Relaxed structures: In2Ga4SeS5

In a sheet of In2Ga4SeS5, one Ga atom in 12 (site 1 of 4) was replaced by Zn, Ge or Cd. All runs used one cell of 36 atoms, in which the atoms and the in-plane lattice relaxed.

A sheet of In2Ga4SeS5, relaxed in PBE:
36
Lattice="-5.6313 9.7671 0 -5.6313 -9.7671 0 0 0 18.1604" pbc="T T F"
Se -5.631 -5.417 6.455
Se -7.508 4.35 6.455
Se -3.754 4.35 6.455
S -7.508 -2.023 6.798
S -3.754 -2.023 6.798
S -5.631 7.745 6.798
S -9.386 0.951 6.931
S -5.631 0.951 6.931
S -1.877 0.951 6.931
In -7.508 -6.499 7.945
In -3.754 -6.499 7.945
In -5.631 3.268 7.945
In -9.386 -3.243 7.957
In -5.631 -3.243 7.957
In -1.877 -3.243 7.957
Ga -7.508 -0.026 7.983
Ga -3.754 -0.026 7.983
Ga -5.631 9.741 7.983
Ga -7.508 -0.015 10.465
Ga -3.754 -0.015 10.465
Ga -5.631 9.752 10.465
Ga -7.508 -6.487 10.584
Ga -3.754 -6.487 10.584
Ga -5.631 -3.276 10.601
Ga -5.631 3.281 10.584
Ga -7.508 6.491 10.601
Ga -3.754 6.491 10.601
S -5.631 -7.62 11.548
S -9.386 -1.073 11.535
S -5.631 -1.073 11.535
S -1.877 -1.073 11.535
S -7.508 2.147 11.548
S -3.754 2.147 11.548
S -7.508 -4.341 11.651
S -3.754 -4.341 11.651
S -5.631 5.426 11.651

Zn substituting for Ga (site 1 of 4) in a sheet of In2Ga4SeS5, 1 in 12, spin-polarized, relaxed in PBE:
36
Lattice="-5.6521 9.8088 0 -5.6521 -9.8088 0 0 0 18.1604" pbc="T T F"
Se -5.652 -5.427 6.542
Se -7.535 4.367 6.453
Se -3.77 4.367 6.453
S -5.652 7.782 6.755
S -7.536 -2.032 6.879
S -3.769 -2.032 6.879
S -9.425 0.954 6.875
S -5.652 0.961 6.922
S -1.879 0.954 6.875
In -9.391 3.248 7.948
In -1.913 3.248 7.948
In -5.652 3.28 7.944
Ga -5.652 9.784 7.942
In -5.652 -3.239 8.035
Ga -7.554 0.017 7.976
Ga -3.75 0.017 7.976
In -7.496 6.544 7.958
In -3.809 6.544 7.958
Ga -7.551 0.021 10.45
Ga -3.753 0.021 10.45
Ga -5.652 9.795 10.433
Ga -9.399 3.273 10.579
Ga -5.652 3.291 10.593
Ga -1.905 3.273 10.579
Ga -7.512 6.506 10.594
Ga -3.792 6.506 10.594
Zn -5.652 -3.295 10.868
S -5.652 -1.023 11.425
S -5.652 -7.659 11.517
S -9.424 -1.077 11.496
S -1.88 -1.077 11.496
S -7.592 -4.396 11.594
S -3.712 -4.396 11.594
S -7.531 2.155 11.562
S -3.773 2.155 11.562
S -5.652 5.443 11.658

Ge substituting for Ga (site 1 of 4) in a sheet of In2Ga4SeS5, 1 in 12, spin-polarized, relaxed in PBE:
36
Lattice="-5.6685 9.8123 0 -5.6685 -9.8123 0 0 0 18.1604" pbc="T T F"
Se -5.669 -5.482 6.431
Se -7.558 4.371 6.461
Se -3.779 4.371 6.461
S -7.572 -2.024 6.798
S -3.765 -2.024 6.798
S -5.669 7.783 6.806
S -9.447 0.955 6.938
S -5.669 0.954 6.934
S -1.89 0.955 6.938
In -7.558 -6.528 7.938
In -3.779 -6.528 7.938
In -5.669 -3.272 7.905
In -5.669 3.281 7.938
In -9.451 -3.256 7.955
In -1.886 -3.256 7.955
Ga -7.557 -0.022 7.979
Ga -3.78 -0.022 7.979
Ga -5.669 9.789 7.982
Ga -7.567 0.005 10.458
Ga -3.77 0.005 10.458
Ga -5.669 9.805 10.463
Ga -9.43 3.286 10.579
Ga -5.669 3.294 10.579
Ga -1.907 3.286 10.579
Ga -7.53 6.516 10.597
Ga -3.807 6.516 10.597
Ge -5.669 -3.296 10.716
S -5.669 -7.643 11.531
S -9.448 -1.076 11.516
S -1.889 -1.076 11.516
S -5.669 -0.99 11.549
S -7.554 2.155 11.539
S -3.783 2.155 11.539
S -5.669 5.445 11.648
S -7.658 -4.404 11.681
S -3.679 -4.404 11.681

Cd substituting for Ga (site 1 of 4) in a sheet of In2Ga4SeS5, 1 in 12, spin-polarized, relaxed in PBE:
36
Lattice="-5.6816 9.8583 0 -5.6816 -9.8583 0 0 0 18.1604" pbc="T T F"
Se -5.682 -5.503 6.493
Se -7.577 4.393 6.464
Se -3.786 4.393 6.464
S -7.61 -2.02 6.837
S -3.754 -2.02 6.837
S -5.682 7.821 6.785
S -9.476 0.963 6.899
S -5.682 0.964 6.924
S -1.887 0.963 6.899
In -5.682 -3.252 7.859
In -5.682 3.294 7.936
Ga -7.59 0.016 7.978
Ga -3.773 0.016 7.978
In -9.444 3.272 7.955
In -1.92 3.272 7.955
In -7.542 6.578 7.967
In -3.821 6.578 7.967
Ga -5.682 9.836 7.959
Ga -5.682 9.845 10.445
Ga -7.58 0.033 10.453
Ga -3.783 0.033 10.453
Ga -9.433 3.29 10.589
Ga -5.682 3.305 10.586
Ga -1.93 3.29 10.589
Ga -7.546 6.524 10.604
Ga -3.818 6.524 10.604
Cd -5.682 -3.319 10.81
S -5.682 -7.69 11.508
S -9.466 -1.086 11.483
S -1.897 -1.086 11.483
S -5.682 -0.893 11.501
S -7.57 2.163 11.544
S -3.793 2.163 11.544
S -5.682 5.468 11.642
S -7.751 -4.489 11.682
S -3.612 -4.489 11.682
